Relaxed structures: WMoO6

A uniaxial stress strained WMoO6 along [001]. Positive strain is tensile. Indices refer to the conventional cell of the ordered crystal (Cmm2). On the tetragonal axes of the simpler crystal in which Mo and W aren't told apart, [001] is of the type <001>. The atoms and the rest of the lattice relaxed, so that the only stress is the imposed one.

WMoO6 (Cmm2), -3% uniaxial strain along [001], relaxed in r2SCAN (VASP):
{"group": "Cmm2", "cell": {"a": 10.858, "b": 10.893, "c": 3.795}, "sites": [["Mo", "4d", 0.2255, 0.5, 0.0478], ["O", "4d", 0.2497, 0.5, 0.5042], ["O", "4e", 0, 0.2514, 0.4897], ["O", "8f", 0.1228, 0.3754, 0.0024], ["O", "8f", 0.1263, 0.1227, 0.9929], ["W", "4e", 0, 0.2266, 0.9677]]}

WMoO6 (Cmm2), -3% uniaxial strain along [001], relaxed in PBE (VASP):
{"group": "Cmm2", "cell": {"a": 10.943, "b": 10.976, "c": 3.827}, "sites": [["Mo", "4d", 0.226, 0.5, 0.0474], ["O", "4d", 0.2494, 0.5, 0.5027], ["O", "4e", 0, 0.251, 0.4907], ["O", "8f", 0.1232, 0.3757, 0.0025], ["O", "8f", 0.126, 0.1231, 0.9931], ["W", "4e", 0, 0.2271, 0.9681]]}

WMoO6 (Cmm2), -3% uniaxial strain along [001], relaxed in PBEsol (CP2K):
{"group": "Cmm2", "cell": {"a": 10.839, "b": 10.87, "c": 3.768}, "sites": [["Mo", "4d", 0.2263, 0.5, 0.0413], ["O", "4d", 0.2485, 0, 0.5053], ["O", "4e", 0, 0.2512, 0.4904], ["O", "8f", 0.1226, 0.3745, 0.001], ["O", "8f", 0.126, 0.1234, 0.9943], ["W", "4e", 0, 0.2269, 0.9724]]}

WMoO6 (Cmm2), -1.5% uniaxial strain along [001], relaxed in r2SCAN (VASP):
{"group": "Cmm2", "cell": {"a": 10.78, "b": 10.808, "c": 3.854}, "sites": [["Mo", "4d", 0.2263, 0.5, 0.0589], ["O", "4d", 0.2456, 0.5, 0.5062], ["O", "4e", 0, 0.2472, 0.4883], ["O", "8f", 0.1219, 0.3743, 0.0042], ["O", "8f", 0.1274, 0.122, 0.993], ["W", "4e", 0, 0.2273, 0.9522]]}

WMoO6 (Cmm2), -1.5% uniaxial strain along [001], relaxed in PBE (VASP):
{"group": "Cmm2", "cell": {"a": 10.865, "b": 10.893, "c": 3.886}, "sites": [["Mo", "4d", 0.2267, 0.5, 0.0578], ["O", "4d", 0.2456, 0.5, 0.504], ["O", "4e", 0, 0.2471, 0.49], ["O", "8f", 0.1224, 0.3747, 0.0043], ["O", "8f", 0.127, 0.1223, 0.9932], ["W", "4e", 0, 0.2278, 0.9532]]}

WMoO6 (Cmm2), -1.5% uniaxial strain along [001], relaxed in PBEsol (CP2K):
{"group": "Cmm2", "cell": {"a": 10.76, "b": 10.783, "c": 3.826}, "sites": [["Mo", "4d", 0.2273, 0.5, 0.0543], ["O", "4d", 0.2477, 0.5, 0.5086], ["O", "4e", 0, 0.2477, 0.4883], ["O", "8f", 0.1218, 0.3735, 0.0028], ["O", "8f", 0.1269, 0.1225, 0.9942], ["W", "4e", 0, 0.2278, 0.9548]]}

WMoO6 (Cmm2), +1.5% uniaxial strain along [001], relaxed in r2SCAN (VASP):
{"group": "Cmm2", "cell": {"a": 10.671, "b": 10.689, "c": 3.971}, "sites": [["Mo", "4d", 0.2285, 0.5, 0.0727], ["O", "4d", 0.241, 0.5, 0.5043], ["O", "4e", 0, 0.2423, 0.4904], ["O", "8f", 0.1212, 0.373, 0.0058], ["O", "8f", 0.1286, 0.1213, 0.9933], ["W", "4e", 0, 0.2293, 0.9345]]}

WMoO6 (Cmm2), +1.5% uniaxial strain along [001], relaxed in PBE (VASP):
{"group": "Cmm2", "cell": {"a": 10.755, "b": 10.774, "c": 4.004}, "sites": [["Mo", "4d", 0.2288, 0.5, 0.0711], ["O", "4d", 0.2415, 0.5, 0.5013], ["O", "4e", 0, 0.2427, 0.493], ["O", "8f", 0.1216, 0.3734, 0.0058], ["O", "8f", 0.1283, 0.1216, 0.9934], ["W", "4e", 0, 0.2296, 0.9362]]}

WMoO6 (Cmm2), +1.5% uniaxial strain along [001], relaxed in PBEsol (CP2K):
{"group": "Cmm2", "cell": {"a": 10.647, "b": 10.665, "c": 3.943}, "sites": [["Mo", "4d", 0.2294, 0.5, 0.0697], ["O", "4d", 0.2415, 0.5, 0.5079], ["O", "4e", 0, 0.243, 0.4899], ["O", "8f", 0.1209, 0.3724, 0.0037], ["O", "8f", 0.1283, 0.122, 0.9947], ["W", "4e", 0, 0.23, 0.9358]]}

WMoO6 (Cmm2), +3% uniaxial strain along [001], relaxed in r2SCAN (VASP):
{"group": "Cmm2", "cell": {"a": 10.632, "b": 10.647, "c": 4.03}, "sites": [["Mo", "4d", 0.2296, 0.5, 0.0774], ["O", "4d", 0.2399, 0.5, 0.5018], ["O", "4e", 0, 0.2412, 0.493], ["O", "8f", 0.1211, 0.3727, 0.0062], ["O", "8f", 0.1289, 0.1212, 0.9934], ["W", "4e", 0, 0.2303, 0.9287]]}

WMoO6 (Cmm2), +3% uniaxial strain along [001], relaxed in PBE (VASP):
{"group": "Cmm2", "cell": {"a": 10.716, "b": 10.731, "c": 4.063}, "sites": [["Mo", "4d", 0.2298, 0.5, 0.0757], ["O", "4d", 0.2404, 0.5, 0.4985], ["O", "4e", 0, 0.2415, 0.4958], ["O", "8f", 0.1214, 0.3731, 0.0061], ["O", "8f", 0.1286, 0.1215, 0.9936], ["W", "4e", 0, 0.2306, 0.9306]]}

WMoO6 (Cmm2), +3% uniaxial strain along [001], relaxed in PBEsol (CP2K):
{"group": "Cmm2", "cell": {"a": 10.608, "b": 10.623, "c": 4.001}, "sites": [["Mo", "4d", 0.2308, 0.5, 0.0749], ["O", "4d", 0.2411, 0.5, 0.5054], ["O", "4e", 0, 0.2422, 0.4926], ["O", "8f", 0.1208, 0.3722, 0.0045], ["O", "8f", 0.1285, 0.122, 0.9942], ["W", "4e", 0, 0.2313, 0.9298]]}

WMoO6 (Cmm2), +3% uniaxial strain along [001], other dimensions held, relaxed in r2SCAN (VASP):
{"group": "Cmm2", "cell": {"a": 10.719, "b": 10.742, "c": 4.03}, "sites": [["Mo", "4d", 0.2285, 0.5, 0.0735], ["O", "4d", 0.2407, 0.5, 0.4982], ["O", "4e", 0, 0.2422, 0.4963], ["O", "8f", 0.1215, 0.3734, 0.0063], ["O", "8f", 0.1282, 0.1218, 0.9933], ["W", "4e", 0, 0.2294, 0.9327]]}

WMoO6 (Cmm2), +3% uniaxial strain along [001], other dimensions held, relaxed in PBE (VASP):
{"group": "Cmm2", "cell": {"a": 10.804, "b": 10.826, "c": 4.063}, "sites": [["Mo", "4d", 0.2287, 0.5, 0.0719], ["O", "4d", 0.2411, 0.5, 0.4952], ["O", "4e", 0, 0.2424, 0.4989], ["O", "8f", 0.1219, 0.3738, 0.0062], ["O", "8f", 0.1279, 0.1221, 0.9936], ["W", "4e", 0, 0.2296, 0.9345]]}

WMoO6 (Cmm2), +3% uniaxial strain along [001], other dimensions held, relaxed in PBEsol (CP2K):
{"group": "Cmm2", "cell": {"a": 10.697, "b": 10.714, "c": 4.001}, "sites": [["Mo", "4d", 0.2297, 0.5, 0.0708], ["O", "4d", 0.2422, 0.5, 0.5019], ["O", "4e", 0, 0.2427, 0.4956], ["O", "8f", 0.1214, 0.3727, 0.0048], ["O", "8f", 0.1276, 0.1223, 0.9942], ["W", "4e", 0, 0.2301, 0.9338]]}
